Relaxed structures: H12CuSnN2O6

In H12CuSnN2O6, every Sn atom was replaced by Si, Ge or Pb. Each began in the structure of H12CuSnN2O6, and the atoms and the lattice relaxed within its symmetry.

H12CuSiN2O6 (P-1), spin-polarized, relaxed in rev-vdW-DF2 (VASP):
{"group": "P-1", "cell": {"a": 4.623, "b": 5.272, "c": 6.488, "alpha": 107.8, "beta": 93.31, "gamma": 91.27}, "sites": [["Cu", "1b", 0, 0, 0.5], ["H", "2i", 0.1963, 0.4936, 0.6534], ["H", "2i", 0.2065, 0.645, 0.103], ["H", "2i", 0.2869, 0.3343, 0.402], ["H", "2i", 0.392, 0.9846, 0.7788], ["H", "2i", 0.4124, 0.2735, 0.0472], ["H", "2i", 0.4657, 0.286, 0.6204], ["N", "2i", 0.2659, 0.3146, 0.5551], ["O", "2i", 0.1926, 0.9005, 0.7482], ["O", "2i", 0.2176, 0.3015, 0.1045], ["O", "2i", 0.2671, 0.8339, 0.1219], ["Si", "1a", 0, 0, 0]]}

H12CuGeN2O6 (P-1), spin-polarized, relaxed in rev-vdW-DF2 (VASP):
{"group": "P-1", "cell": {"a": 4.703, "b": 5.378, "c": 6.572, "alpha": 108.05, "beta": 92.87, "gamma": 91.83}, "sites": [["Cu", "1b", 0, 0, 0.5], ["Ge", "1a", 0, 0, 0], ["H", "2i", 0.1924, 0.487, 0.6497], ["H", "2i", 0.2154, 0.6455, 0.108], ["H", "2i", 0.2858, 0.3328, 0.4025], ["H", "2i", 0.3932, 0.9859, 0.7701], ["H", "2i", 0.4163, 0.2791, 0.0473], ["H", "2i", 0.4583, 0.2874, 0.6179], ["N", "2i", 0.262, 0.312, 0.5529], ["O", "2i", 0.2, 0.8955, 0.7349], ["O", "2i", 0.2279, 0.3157, 0.1095], ["O", "2i", 0.2781, 0.8315, 0.1279]]}

H12CuPbN2O6 (P-1), spin-polarized, relaxed in rev-vdW-DF2 (VASP):
{"group": "P-1", "cell": {"a": 4.849, "b": 5.718, "c": 6.883, "alpha": 111.42, "beta": 90.49, "gamma": 92.74}, "sites": [["Cu", "1b", 0, 0, 0.5], ["H", "2i", 0.1509, 0.4683, 0.6548], ["H", "2i", 0.2431, 0.6479, 0.1184], ["H", "2i", 0.2702, 0.3388, 0.4156], ["H", "2i", 0.3993, 0.0013, 0.7423], ["H", "2i", 0.4243, 0.3052, 0.0682], ["H", "2i", 0.4325, 0.3082, 0.6191], ["N", "2i", 0.2409, 0.3114, 0.5555], ["O", "2i", 0.2199, 0.8995, 0.6973], ["O", "2i", 0.2465, 0.3524, 0.1424], ["O", "2i", 0.3134, 0.8161, 0.1195], ["Pb", "1a", 0, 0, 0]]}

H12CuGeN2O6 (P-1), held on the lattice of H12CuSnN2O6, spin-polarized, relaxed in r2SCAN+D3(BJ) (VASP):
{"group": "P-1", "cell": {"a": 4.778, "b": 5.508, "c": 6.597, "alpha": 108.04, "beta": 91.7, "gamma": 93.17}, "sites": [["Cu", "1b", 0, 0, 0.5], ["Ge", "1a", 0, 0, 0], ["H", "2i", 0.18, 0.4773, 0.6478], ["H", "2i", 0.2093, 0.6589, 0.1026], ["H", "2i", 0.2781, 0.3328, 0.4036], ["H", "2i", 0.3853, 0.9861, 0.7675], ["H", "2i", 0.4089, 0.2762, 0.0499], ["H", "2i", 0.4457, 0.2964, 0.6166], ["N", "2i", 0.2538, 0.3119, 0.552], ["O", "2i", 0.1942, 0.9046, 0.7339], ["O", "2i", 0.2231, 0.3091, 0.1072], ["O", "2i", 0.2711, 0.8382, 0.1233]]}

H12CuGeN2O6 (P-1), held on the lattice of H12CuSnN2O6, spin-polarized, relaxed in rev-vdW-DF2 (VASP):
{"group": "P-1", "cell": {"a": 4.823, "b": 5.547, "c": 6.751, "alpha": 108.99, "beta": 92.19, "gamma": 92.76}, "sites": [["Cu", "1b", 0, 0, 0.5], ["Ge", "1a", 0, 0, 0], ["H", "2i", 0.1788, 0.4774, 0.6463], ["H", "2i", 0.2114, 0.6561, 0.0975], ["H", "2i", 0.2744, 0.329, 0.4029], ["H", "2i", 0.3825, 0.9937, 0.7704], ["H", "2i", 0.4082, 0.2765, 0.0566], ["H", "2i", 0.4459, 0.2955, 0.6137], ["N", "2i", 0.253, 0.3103, 0.5502], ["O", "2i", 0.1919, 0.9089, 0.734], ["O", "2i", 0.2219, 0.3112, 0.1136], ["O", "2i", 0.2777, 0.8339, 0.1129]]}
